Relaxed structures: In2SnPb

A uniaxial stress strained In2SnPb along [010]. Positive strain is tensile. Indices refer to the conventional cell of the ordered crystal (F222). On the tetragonal axes of the simpler crystal in which Sn and Pb aren't told apart, [010] is of the type <110>. The atoms and the rest of the lattice relaxed, so that the only stress is the imposed one.

In2SnPb (I-4m2), relaxed in r2SCAN (our DFT code):
{"group": "I-4m2", "cell": {"a": 5.012, "c": 8.934}, "sites": [["In", "2b", 0, 0, 0.5], ["In", "2c", 0, 0.5, 0.25], ["Pb", "2d", 0, 0.5, 0.75], ["Sn", "2a", 0, 0, 0]]}

In2SnPb (I-4m2), relaxed in PBEsol (our DFT code):
{"group": "I-4m2", "cell": {"a": 4.95, "c": 8.859}, "sites": [["In", "2b", 0, 0, 0.5], ["In", "2d", 0, 0.5, 0.75], ["Pb", "2c", 0, 0.5, 0.25], ["Sn", "2a", 0, 0, 0]]}

In2SnPb (I-4m2), relaxed in SOGGA (VASP):
{"group": "I-4m2", "cell": {"a": 4.918, "c": 8.797}, "sites": [["In", "2b", 0, 0, 0.5], ["In", "2c", 0, 0.5, 0.25], ["Pb", "2d", 0, 0.5, 0.75], ["Sn", "2a", 0, 0, 0]]}

In2SnPb (I-4m2), relaxed in r2SCAN+rVV10 (our DFT code):
{"group": "I-4m2", "cell": {"a": 4.98, "c": 8.849}, "sites": [["In", "2b", 0, 0, 0.5], ["In", "2d", 0, 0.5, 0.75], ["Pb", "2c", 0, 0.5, 0.25], ["Sn", "2a", 0, 0, 0]]}

In2SnPb (started in I-4m2), relaxed in HSE06 (our DFT code):
{"group": "F222", "cell": {"a": 7.142, "b": 7.143, "c": 8.789}, "sites": [["In", "4b", 0, 0, 0.5], ["In", "4d", 0.25, 0.25, 0.75], ["Pb", "4c", 0.25, 0.25, 0.25], ["Sn", "4a", 0, 0, 0]]}

In2SnPb (I-4m2), relaxed in LDA (CP2K):
{"group": "I-4m2", "cell": {"a": 4.916, "c": 8.695}, "sites": [["In", "2b", 0, 0, 0.5], ["In", "2c", 0, 0.5, 0.25], ["Pb", "2d", 0, 0.5, 0.75], ["Sn", "2a", 0, 0, 0]]}

In2SnPb (I-4m2), -2% uniaxial strain along [010], relaxed in r2SCAN (our DFT code):
{"group": "F222", "cell": {"a": 6.947, "b": 7.176, "c": 8.97}, "sites": [["In", "4b", 0, 0, 0.5], ["In", "4d", 0.25, 0.25, 0.75], ["Pb", "4c", 0.25, 0.25, 0.25], ["Sn", "4a", 0, 0, 0]]}

In2SnPb (I-4m2), -2% uniaxial strain along [010], relaxed in PBEsol (our DFT code):
{"group": "F222", "cell": {"a": 6.868, "b": 7.08, "c": 8.891}, "sites": [["In", "4b", 0, 0, 0.5], ["In", "4d", 0.25, 0.25, 0.75], ["Pb", "4c", 0.25, 0.25, 0.25], ["Sn", "4a", 0, 0, 0]]}

In2SnPb (I-4m2), -2% uniaxial strain along [010], relaxed in SOGGA (VASP):
{"group": "F222", "cell": {"a": 6.816, "b": 7.034, "c": 8.84}, "sites": [["In", "4b", 0, 0, 0.5], ["In", "4d", 0.25, 0.25, 0.75], ["Pb", "4c", 0.25, 0.25, 0.25], ["Sn", "4a", 0, 0, 0]]}

In2SnPb (I-4m2), -2% uniaxial strain along [010], relaxed in r2SCAN+rVV10 (our DFT code):
{"group": "F222", "cell": {"a": 6.901, "b": 7.134, "c": 8.888}, "sites": [["In", "4b", 0, 0, 0.5], ["In", "4d", 0.25, 0.25, 0.75], ["Pb", "4c", 0.25, 0.25, 0.25], ["Sn", "4a", 0, 0, 0]]}

In2SnPb (I-4m2), -2% uniaxial strain along [010], relaxed in LDA (CP2K):
{"group": "F222", "cell": {"a": 6.814, "b": 7.022, "c": 8.757}, "sites": [["In", "4b", 0, 0, 0.5], ["In", "4d", 0.25, 0.25, 0.75], ["Pb", "4c", 0.25, 0.25, 0.25], ["Sn", "4a", 0, 0, 0]]}

In2SnPb (I-4m2), -1% uniaxial strain along [010], relaxed in r2SCAN (our DFT code):
{"group": "F222", "cell": {"a": 7.018, "b": 7.132, "c": 8.952}, "sites": [["In", "4b", 0, 0, 0.5], ["In", "4d", 0.25, 0.25, 0.75], ["Pb", "4c", 0.25, 0.25, 0.25], ["Sn", "4a", 0, 0, 0]]}

In2SnPb (I-4m2), -1% uniaxial strain along [010], relaxed in PBEsol (our DFT code):
{"group": "F222", "cell": {"a": 6.938, "b": 7.044, "c": 8.868}, "sites": [["In", "4b", 0, 0, 0.5], ["In", "4d", 0.25, 0.25, 0.75], ["Pb", "4c", 0.25, 0.25, 0.25], ["Sn", "4a", 0, 0, 0]]}

In2SnPb (I-4m2), -1% uniaxial strain along [010], relaxed in SOGGA (VASP):
{"group": "F222", "cell": {"a": 6.885, "b": 7.0, "c": 8.815}, "sites": [["In", "4b", 0, 0, 0.5], ["In", "4d", 0.25, 0.25, 0.75], ["Pb", "4c", 0.25, 0.25, 0.25], ["Sn", "4a", 0, 0, 0]]}

In2SnPb (I-4m2), -1% uniaxial strain along [010], relaxed in r2SCAN+rVV10 (our DFT code):
{"group": "F222", "cell": {"a": 6.972, "b": 7.083, "c": 8.874}, "sites": [["In", "4b", 0, 0, 0.5], ["In", "4d", 0.25, 0.25, 0.75], ["Pb", "4c", 0.25, 0.25, 0.25], ["Sn", "4a", 0, 0, 0]]}

In2SnPb (I-4m2), -1% uniaxial strain along [010], relaxed in LDA (CP2K):
{"group": "F222", "cell": {"a": 6.883, "b": 6.984, "c": 8.732}, "sites": [["In", "4b", 0, 0, 0.5], ["In", "4d", 0.25, 0.25, 0.75], ["Pb", "4c", 0.25, 0.25, 0.25], ["Sn", "4a", 0, 0, 0]]}

In2SnPb (I-4m2), +1% uniaxial strain along [010], relaxed in r2SCAN (our DFT code):
{"group": "F222", "cell": {"a": 7.049, "b": 7.16, "c": 8.908}, "sites": [["In", "4b", 0, 0, 0.5], ["In", "4c", 0.25, 0.25, 0.25], ["Pb", "4d", 0.25, 0.25, 0.75], ["Sn", "4a", 0, 0, 0]]}

In2SnPb (I-4m2), +1% uniaxial strain along [010], relaxed in PBEsol (our DFT code):
{"group": "F222", "cell": {"a": 6.964, "b": 7.078, "c": 8.825}, "sites": [["In", "4b", 0, 0, 0.5], ["In", "4c", 0.25, 0.25, 0.25], ["Pb", "4d", 0.25, 0.25, 0.75], ["Sn", "4a", 0, 0, 0]]}

In2SnPb (I-4m2), +1% uniaxial strain along [010], relaxed in SOGGA (VASP):
{"group": "F222", "cell": {"a": 6.913, "b": 7.024, "c": 8.776}, "sites": [["In", "4b", 0, 0, 0.5], ["In", "4c", 0.25, 0.25, 0.25], ["Pb", "4d", 0.25, 0.25, 0.75], ["Sn", "4a", 0, 0, 0]]}

In2SnPb (I-4m2), +1% uniaxial strain along [010], relaxed in r2SCAN+rVV10 (our DFT code):
{"group": "F222", "cell": {"a": 7.008, "b": 7.113, "c": 8.819}, "sites": [["In", "4b", 0, 0, 0.5], ["In", "4c", 0.25, 0.25, 0.25], ["Pb", "4d", 0.25, 0.25, 0.75], ["Sn", "4a", 0, 0, 0]]}

In2SnPb (I-4m2), +1% uniaxial strain along [010], relaxed in LDA (CP2K):
{"group": "F222", "cell": {"a": 6.946, "b": 7.022, "c": 8.623}, "sites": [["In", "4b", 0, 0, 0.5], ["In", "4c", 0.25, 0.25, 0.25], ["Pb", "4d", 0.25, 0.25, 0.75], ["Sn", "4a", 0, 0, 0]]}

In2SnPb (I-4m2), +2% uniaxial strain along [010], relaxed in r2SCAN (our DFT code):
{"group": "F222", "cell": {"a": 7.016, "b": 7.231, "c": 8.874}, "sites": [["In", "4b", 0, 0, 0.5], ["In", "4c", 0.25, 0.25, 0.25], ["Pb", "4d", 0.25, 0.25, 0.75], ["Sn", "4a", 0, 0, 0]]}

In2SnPb (I-4m2), +2% uniaxial strain along [010], relaxed in PBEsol (our DFT code):
{"group": "F222", "cell": {"a": 6.947, "b": 7.148, "c": 8.771}, "sites": [["In", "4b", 0, 0, 0.5], ["In", "4c", 0.25, 0.25, 0.25], ["Pb", "4d", 0.25, 0.25, 0.75], ["Sn", "4a", 0, 0, 0]]}

In2SnPb (I-4m2), +2% uniaxial strain along [010], relaxed in SOGGA (VASP):
{"group": "F222", "cell": {"a": 6.894, "b": 7.094, "c": 8.728}, "sites": [["In", "4b", 0, 0, 0.5], ["In", "4c", 0.25, 0.25, 0.25], ["Pb", "4d", 0.25, 0.25, 0.75], ["Sn", "4a", 0, 0, 0]]}

In2SnPb (I-4m2), +2% uniaxial strain along [010], relaxed in r2SCAN+rVV10 (our DFT code):
{"group": "F222", "cell": {"a": 6.967, "b": 7.183, "c": 8.79}, "sites": [["In", "4b", 0, 0, 0.5], ["In", "4c", 0.25, 0.25, 0.25], ["Pb", "4d", 0.25, 0.25, 0.75], ["Sn", "4a", 0, 0, 0]]}

In2SnPb (I-4m2), +2% uniaxial strain along [010], relaxed in HSE06 (our DFT code):
{"group": "F222", "cell": {"a": 7.037, "b": 7.286, "c": 8.756}, "sites": [["In", "4b", 0, 0, 0.5], ["In", "4c", 0.25, 0.25, 0.25], ["Pb", "4d", 0.25, 0.25, 0.75], ["Sn", "4a", 0, 0, 0]]}

In2SnPb (I-4m2), +2% uniaxial strain along [010], relaxed in LDA (CP2K):
{"group": "F222", "cell": {"a": 6.927, "b": 7.092, "c": 8.568}, "sites": [["In", "4b", 0, 0, 0.5], ["In", "4c", 0.25, 0.25, 0.25], ["Pb", "4d", 0.25, 0.25, 0.75], ["Sn", "4a", 0, 0, 0]]}

In2SnPb (I-4m2), +2% uniaxial strain along [010], other dimensions held, relaxed in r2SCAN (our DFT code):
{"group": "F222", "cell": {"a": 7.088, "b": 7.231, "c": 8.933}, "sites": [["In", "4b", 0, 0, 0.5], ["In", "4c", 0.25, 0.25, 0.25], ["Pb", "4d", 0.25, 0.25, 0.75], ["Sn", "4a", 0, 0, 0]]}

In2SnPb (I-4m2), +2% uniaxial strain along [010], other dimensions held, relaxed in PBEsol (our DFT code):
{"group": "F222", "cell": {"a": 7.001, "b": 7.148, "c": 8.85}, "sites": [["In", "4b", 0, 0, 0.5], ["In", "4c", 0.25, 0.25, 0.25], ["Pb", "4d", 0.25, 0.25, 0.75], ["Sn", "4a", 0, 0, 0]]}

In2SnPb (I-4m2), +2% uniaxial strain along [010], other dimensions held, relaxed in SOGGA (VASP):
{"group": "F222", "cell": {"a": 6.955, "b": 7.094, "c": 8.798}, "sites": [["In", "4b", 0, 0, 0.5], ["In", "4c", 0.25, 0.25, 0.25], ["Pb", "4d", 0.25, 0.25, 0.75], ["Sn", "4a", 0, 0, 0]]}

In2SnPb (I-4m2), +2% uniaxial strain along [010], other dimensions held, relaxed in r2SCAN+rVV10 (our DFT code):
{"group": "F222", "cell": {"a": 7.042, "b": 7.183, "c": 8.852}, "sites": [["In", "4b", 0, 0, 0.5], ["In", "4c", 0.25, 0.25, 0.25], ["Pb", "4d", 0.25, 0.25, 0.75], ["Sn", "4a", 0, 0, 0]]}

In2SnPb (I-4m2), +2% uniaxial strain along [010], other dimensions held, relaxed in LDA (CP2K):
{"group": "F222", "cell": {"a": 6.953, "b": 7.092, "c": 8.693}, "sites": [["In", "4b", 0, 0, 0.5], ["In", "4c", 0.25, 0.25, 0.25], ["Pb", "4d", 0.25, 0.25, 0.75], ["Sn", "4a", 0, 0, 0]]}
